Relaxed structures: NiF2

In NiF2, one Ni atom in 8 was replaced by Fe or Ga. All runs used one cell of 24 atoms, in which the atoms and the lattice relaxed.

Fe substituting for Ni in NiF2 (P42/mnm), 1 in 8, spin-polarized, relaxed in PBEsol (VASP):
{"group": "Immm", "cell": {"a": 6.563, "b": 6.569, "c": 12.249}, "sites": [["F", "4e", 0.1965, 0, 0], ["F", "4f", 0.1982, 0, 0.5], ["F", "8l", 0, 0.3018, 0.3764], ["F", "8l", 0, 0.3028, 0.1276], ["F", "8m", 0.1966, 0, 0.2499], ["Fe", "2d", 0, 0.5, 0], ["Ni", "2b", 0, 0.5, 0.5], ["Ni", "4i", 0, 0, 0.1255], ["Ni", "4i", 0, 0, 0.3739], ["Ni", "4j", 0, 0.5, 0.2523]]}

Ga substituting for Ni in NiF2 (P42/mnm), 1 in 8, spin-polarized, relaxed in PBEsol (VASP) (doubtful):
{"group": "Immm", "cell": {"a": 6.546, "b": 6.628, "c": 12.244}, "sites": [["F", "4e", 0.1978, 0, 0], ["F", "4f", 0.2055, 0, 0.5], ["F", "8l", 0, 0.3002, 0.3767], ["F", "8l", 0, 0.3104, 0.1186], ["F", "8m", 0.1988, 0, 0.2474], ["Ga", "2d", 0, 0.5, 0], ["Ni", "2b", 0, 0.5, 0.5], ["Ni", "4i", 0, 0, 0.1236], ["Ni", "4i", 0, 0, 0.372], ["Ni", "4j", 0, 0.5, 0.2535]]}
